Relaxed structures: Ag3PS4

In Ag3PS4, a fraction x of the S atoms was replaced by Te. Every composition used one cell of 16 atoms with 8 of these sites, and the atoms and the lattice relaxed.

Ag3PS4 (Pmn21), relaxed in r2SCAN (VASP):
{"group": "Pmn2_1", "cell": {"a": 7.617, "b": 6.933, "c": 6.455}, "sites": [["Ag", "2a", 0, 0.8459, 0.9803], ["Ag", "4b", 0.2161, 0.7065, 0.5535], ["P", "2a", 0, 0.1979, 0.5289], ["S", "2a", 0, 0.191, 0.8451], ["S", "2a", 0, 0.9316, 0.3889], ["S", "4b", 0.2192, 0.3485, 0.432]]}

Ag3PS4 (Pmn21), relaxed in PBEsol (ABINIT):
{"group": "Pmn2_1", "cell": {"a": 7.551, "b": 6.784, "c": 6.46}, "sites": [["Ag", "2a", 0, 0.8581, 0.0067], ["Ag", "4b", 0.2302, 0.6925, 0.5471], ["P", "2a", 0, 0.1892, 0.5251], ["S", "2a", 0, 0.1921, 0.8436], ["S", "2a", 0, 0.91, 0.3966], ["S", "4b", 0.2246, 0.3388, 0.4241]]}

Ag6P2TeS7 (Pm), relaxed in PBEsol (ABINIT):
{"group": "Pm", "cell": {"a": 6.382, "b": 7.558, "c": 7.062, "beta": 91.23}, "sites": [["Ag", "1a", 0.8996, 0, 0.163], ["Ag", "1b", 0.4723, 0.5, 0.8422], ["Ag", "2c", 0.0587, 0.2896, 0.709], ["Ag", "2c", 0.5667, 0.2278, 0.3063], ["P", "1a", 0.5388, 0, 0.7834], ["P", "1b", 0.039, 0.5, 0.1953], ["S", "1a", 0.8622, 0, 0.8047], ["S", "1b", 0.3606, 0.5, 0.1792], ["S", "1b", 0.8884, 0.5, 0.931], ["S", "2c", 0.4373, 0.2267, 0.6406], ["S", "2c", 0.9467, 0.2808, 0.353], ["Te", "1a", 0.3492, 0, 0.0836]]}

Ag3PTe2S2 (Pc), relaxed in PBEsol (ABINIT):
{"group": "Pc", "cell": {"a": 6.678, "b": 7.083, "c": 10.703, "beta": 127.07}, "sites": [["Ag", "2a", 0.2743, 0.3541, 0.2641], ["Ag", "2a", 0.7196, 0.2925, 0.79], ["Ag", "2a", 0.9178, 0.0897, 0.4332], ["P", "2a", 0.4466, 0.1906, 0.986], ["S", "2a", 0.1654, 0.2027, 0.0165], ["S", "2a", 0.3352, 0.2972, 0.7745], ["Te", "2a", 0.6081, 0.1389, 0.5173], ["Te", "2a", 0.8185, 0.3568, 0.2184]]}

Ag3PTe2S2 (Pc), relaxed in HSE06 (VASP):
{"group": "Pc", "cell": {"a": 6.761, "b": 7.273, "c": 10.943, "beta": 126.67}, "sites": [["Ag", "2a", 0.264, 0.3324, 0.2656], ["Ag", "2a", 0.71, 0.2924, 0.7734], ["Ag", "2a", 0.9163, 0.0827, 0.4286], ["P", "2a", 0.4537, 0.1995, 0.9917], ["S", "2a", 0.1696, 0.2082, 0.0122], ["S", "2a", 0.3558, 0.313, 0.7941], ["Te", "2a", 0.6053, 0.1183, 0.5137], ["Te", "2a", 0.8109, 0.3529, 0.2207]]}

Ag6P2Te7S (Pm), relaxed in PBEsol (ABINIT):
{"group": "Pm", "cell": {"a": 7.045, "b": 8.565, "c": 7.51, "beta": 90.12}, "sites": [["Ag", "1a", 0.0156, 0, 0.1555], ["Ag", "1b", 0.4977, 0.5, 0.8833], ["Ag", "2c", 0.0419, 0.2658, 0.6818], ["Ag", "2c", 0.5255, 0.2659, 0.2996], ["P", "1a", 0.5296, 0, 0.8176], ["P", "1b", 0.0478, 0.5, 0.1779], ["S", "1b", 0.346, 0.5, 0.1844], ["Te", "1a", 0.406, 0, 0.1299], ["Te", "1a", 0.8838, 0, 0.8129], ["Te", "1b", 0.8919, 0.5, 0.879], ["Te", "2c", 0.4243, 0.2457, 0.6609], ["Te", "2c", 0.9135, 0.2673, 0.3374]]}

Ag6P2Te7S (Pm), relaxed in HSE06 (VASP):
{"group": "Pm", "cell": {"a": 7.15, "b": 8.672, "c": 7.623, "beta": 90.09}, "sites": [["Ag", "1a", 0.0142, 0, 0.1525], ["Ag", "1b", 0.5031, 0.5, 0.88], ["Ag", "2c", 0.0397, 0.2644, 0.6833], ["Ag", "2c", 0.5287, 0.2603, 0.3009], ["P", "1a", 0.5296, 0, 0.816], ["P", "1b", 0.0466, 0.5, 0.1805], ["S", "1b", 0.3355, 0.5, 0.1842], ["Te", "1a", 0.4068, 0, 0.1187], ["Te", "1a", 0.8737, 0, 0.8125], ["Te", "1b", 0.9001, 0.5, 0.8872], ["Te", "2c", 0.4228, 0.2372, 0.6644], ["Te", "2c", 0.9184, 0.2719, 0.3355]]}

Ag3PTe4 (Pmn21), relaxed in r2SCAN (VASP):
{"group": "Pmn2_1", "cell": {"a": 8.747, "b": 7.616, "c": 7.29}, "sites": [["Ag", "2a", 0, 0.852, 0.0073], ["Ag", "4b", 0.2379, 0.6886, 0.5429], ["P", "2a", 0, 0.1788, 0.525], ["Te", "2a", 0, 0.1913, 0.8674], ["Te", "2a", 0, 0.8777, 0.3948], ["Te", "4b", 0.2336, 0.3398, 0.4171]]}

Ag3PTe4 (Pmn21), relaxed in PBEsol (ABINIT):
{"group": "Pmn2_1", "cell": {"a": 8.67, "b": 7.54, "c": 7.214}, "sites": [["Ag", "2a", 0, 0.8533, 0.004], ["Ag", "4b", 0.2369, 0.6874, 0.5434], ["P", "2a", 0, 0.176, 0.5251], ["Te", "2a", 0, 0.1947, 0.8731], ["Te", "2a", 0, 0.8717, 0.3901], ["Te", "4b", 0.2369, 0.3405, 0.4176]]}
